Relaxed structures: MnCo2CuN

In MnCo2CuN, every Cu atom was replaced by Fe, Ag or Au. Each began in the structure of MnCo2CuN, and the atoms and the lattice relaxed within its symmetry.

MnCo2CuN (P4/mmm), spin-polarized, relaxed in PBEsol (our DFT code):
{"group": "P4/mmm", "cell": {"a": 3.682, "c": 3.722}, "sites": [["Co", "2e", 0, 0.5, 0.5], ["Cu", "1c", 0.5, 0.5, 0], ["Mn", "1a", 0, 0, 0], ["N", "1b", 0, 0, 0.5]]}

MnCo2CuN (P4/mmm), spin-polarized, relaxed in optPBE-vdW (VASP):
{"group": "P4/mmm", "cell": {"a": 3.752, "c": 3.83}, "sites": [["Co", "2e", 0, 0.5, 0.5], ["Cu", "1c", 0.5, 0.5, 0], ["Mn", "1a", 0, 0, 0], ["N", "1b", 0, 0, 0.5]]}

MnCo2CuN (P4/mmm), spin-polarized, relaxed in LDA (VASP) (doubtful):
{"group": "P4/mmm", "cell": {"a": 3.647, "c": 3.653}, "sites": [["Co", "2e", 0, 0.5, 0.5], ["Cu", "1c", 0.5, 0.5, 0], ["Mn", "1a", 0, 0, 0], ["N", "1b", 0, 0, 0.5]]}

MnCo2CuN (P4/mmm), spin-polarized, relaxed in r2SCAN+rVV10 (our DFT code):
{"group": "P4/mmm", "cell": {"a": 3.716, "c": 3.873}, "sites": [["Co", "2e", 0, 0.5, 0.5], ["Cu", "1c", 0.5, 0.5, 0], ["Mn", "1a", 0, 0, 0], ["N", "1b", 0, 0, 0.5]]}

MnCo2CuN (P4/mmm), spin-polarized, relaxed in HSE06 (our DFT code):
{"group": "P4/mmm", "cell": {"a": 3.81, "c": 3.938}, "sites": [["Co", "2e", 0, 0.5, 0.5], ["Cu", "1c", 0.5, 0.5, 0], ["Mn", "1a", 0, 0, 0], ["N", "1b", 0, 0, 0.5]]}

MnCo2FeN (P4/mmm), spin-polarized, relaxed in PBEsol (our DFT code):
{"group": "P4/mmm", "cell": {"a": 3.684, "c": 3.694}, "sites": [["Co", "2e", 0, 0.5, 0.5], ["Fe", "1c", 0.5, 0.5, 0], ["Mn", "1a", 0, 0, 0], ["N", "1b", 0, 0, 0.5]]}

MnCo2FeN (P4/mmm), spin-polarized, relaxed in LDA (VASP):
{"group": "P4/mmm", "cell": {"a": 3.645, "c": 3.652}, "sites": [["Co", "2e", 0, 0.5, 0.5], ["Fe", "1c", 0.5, 0.5, 0], ["Mn", "1a", 0, 0, 0], ["N", "1b", 0, 0, 0.5]]}

MnCo2FeN (P4/mmm), spin-polarized, relaxed in r2SCAN+rVV10 (our DFT code):
{"group": "P4/mmm", "cell": {"a": 3.735, "c": 3.831}, "sites": [["Co", "2e", 0, 0.5, 0.5], ["Fe", "1c", 0.5, 0.5, 0], ["Mn", "1a", 0, 0, 0], ["N", "1b", 0, 0, 0.5]]}

MnCo2AgN (P4/mmm), spin-polarized, relaxed in PBEsol (our DFT code):
{"group": "P4/mmm", "cell": {"a": 3.781, "c": 3.849}, "sites": [["Ag", "1c", 0.5, 0.5, 0], ["Co", "2e", 0, 0.5, 0.5], ["Mn", "1a", 0, 0, 0], ["N", "1b", 0, 0, 0.5]]}

MnCo2AgN (P4/mmm), spin-polarized, relaxed in LDA (VASP) (doubtful):
{"group": "P4/mmm", "cell": {"a": 3.751, "c": 3.723}, "sites": [["Ag", "1c", 0.5, 0.5, 0], ["Co", "2e", 0, 0.5, 0.5], ["Mn", "1a", 0, 0, 0], ["N", "1b", 0, 0, 0.5]]}

MnCo2AgN (P4/mmm), spin-polarized, relaxed in r2SCAN+rVV10 (our DFT code):
{"group": "P4/mmm", "cell": {"a": 3.816, "c": 3.956}, "sites": [["Ag", "1c", 0.5, 0.5, 0], ["Co", "2e", 0, 0.5, 0.5], ["Mn", "1a", 0, 0, 0], ["N", "1b", 0, 0, 0.5]]}

MnCo2AgN (P4/mmm), spin-polarized, relaxed in HSE06 (our DFT code):
{"group": "P4/mmm", "cell": {"a": 3.896, "c": 4.014}, "sites": [["Ag", "1c", 0.5, 0.5, 0], ["Co", "2e", 0, 0.5, 0.5], ["Mn", "1a", 0, 0, 0], ["N", "1b", 0, 0, 0.5]]}

MnCo2AuN (P4/mmm), spin-polarized, relaxed in PBEsol (our DFT code):
{"group": "P4/mmm", "cell": {"a": 3.789, "c": 3.875}, "sites": [["Au", "1c", 0.5, 0.5, 0], ["Co", "2e", 0, 0.5, 0.5], ["Mn", "1a", 0, 0, 0], ["N", "1b", 0, 0, 0.5]]}

MnCo2AuN (P4/mmm), spin-polarized, relaxed in optPBE-vdW (VASP):
{"group": "P4/mmm", "cell": {"a": 3.859, "c": 3.961}, "sites": [["Au", "1c", 0.5, 0.5, 0], ["Co", "2e", 0, 0.5, 0.5], ["Mn", "1a", 0, 0, 0], ["N", "1b", 0, 0, 0.5]]}

MnCo2AuN (P4/mmm), spin-polarized, relaxed in LDA (VASP):
{"group": "P4/mmm", "cell": {"a": 3.767, "c": 3.752}, "sites": [["Au", "1c", 0.5, 0.5, 0], ["Co", "2e", 0, 0.5, 0.5], ["Mn", "1a", 0, 0, 0], ["N", "1b", 0, 0, 0.5]]}

MnCo2AuN (P4/mmm), spin-polarized, relaxed in r2SCAN+rVV10 (our DFT code):
{"group": "P4/mmm", "cell": {"a": 3.822, "c": 3.952}, "sites": [["Au", "1c", 0.5, 0.5, 0], ["Co", "2e", 0, 0.5, 0.5], ["Mn", "1a", 0, 0, 0], ["N", "1b", 0, 0, 0.5]]}

MnCo2AuN (P4/mmm), spin-polarized, relaxed in HSE06 (our DFT code):
{"group": "P4/mmm", "cell": {"a": 3.897, "c": 4.001}, "sites": [["Au", "1c", 0.5, 0.5, 0], ["Co", "2e", 0, 0.5, 0.5], ["Mn", "1a", 0, 0, 0], ["N", "1b", 0, 0, 0.5]]}

MnCo2AuN (P4/mmm), held on the lattice of MnCo2CuN, spin-polarized, relaxed in r2SCAN (our DFT code):
{"group": "P4/mmm", "cell": {"a": 3.727, "c": 3.889}, "sites": [["Au", "1c", 0.5, 0.5, 0], ["Co", "2e", 0, 0.5, 0.5], ["Mn", "1a", 0, 0, 0], ["N", "1b", 0, 0, 0.5]]}

MnCo2AuN (P4/mmm), held on the lattice of MnCo2CuN, spin-polarized, relaxed in PBEsol (our DFT code):
{"group": "P4/mmm", "cell": {"a": 3.682, "c": 3.722}, "sites": [["Au", "1c", 0.5, 0.5, 0], ["Co", "2e", 0, 0.5, 0.5], ["Mn", "1a", 0, 0, 0], ["N", "1b", 0, 0, 0.5]]}

MnCo2AuN (P4/mmm), held on the lattice of MnCo2CuN, spin-polarized, relaxed in LDA (VASP) (doubtful):
{"group": "P4/mmm", "cell": {"a": 3.647, "c": 3.653}, "sites": [["Au", "1c", 0.5, 0.5, 0], ["Co", "2e", 0, 0.5, 0.5], ["Mn", "1a", 0, 0, 0], ["N", "1b", 0, 0, 0.5]]}

MnCo2AuN (P4/mmm), held on the lattice of MnCo2CuN, spin-polarized, relaxed in r2SCAN+rVV10 (our DFT code):
{"group": "P4/mmm", "cell": {"a": 3.716, "c": 3.873}, "sites": [["Au", "1c", 0.5, 0.5, 0], ["Co", "2e", 0, 0.5, 0.5], ["Mn", "1a", 0, 0, 0], ["N", "1b", 0, 0, 0.5]]}

MnCo2AuN (P4/mmm), held on the lattice of MnCo2CuN, spin-polarized, relaxed in HSE06 (our DFT code):
{"group": "P4/mmm", "cell": {"a": 3.81, "c": 3.938}, "sites": [["Au", "1c", 0.5, 0.5, 0], ["Co", "2e", 0, 0.5, 0.5], ["Mn", "1a", 0, 0, 0], ["N", "1b", 0, 0, 0.5]]}
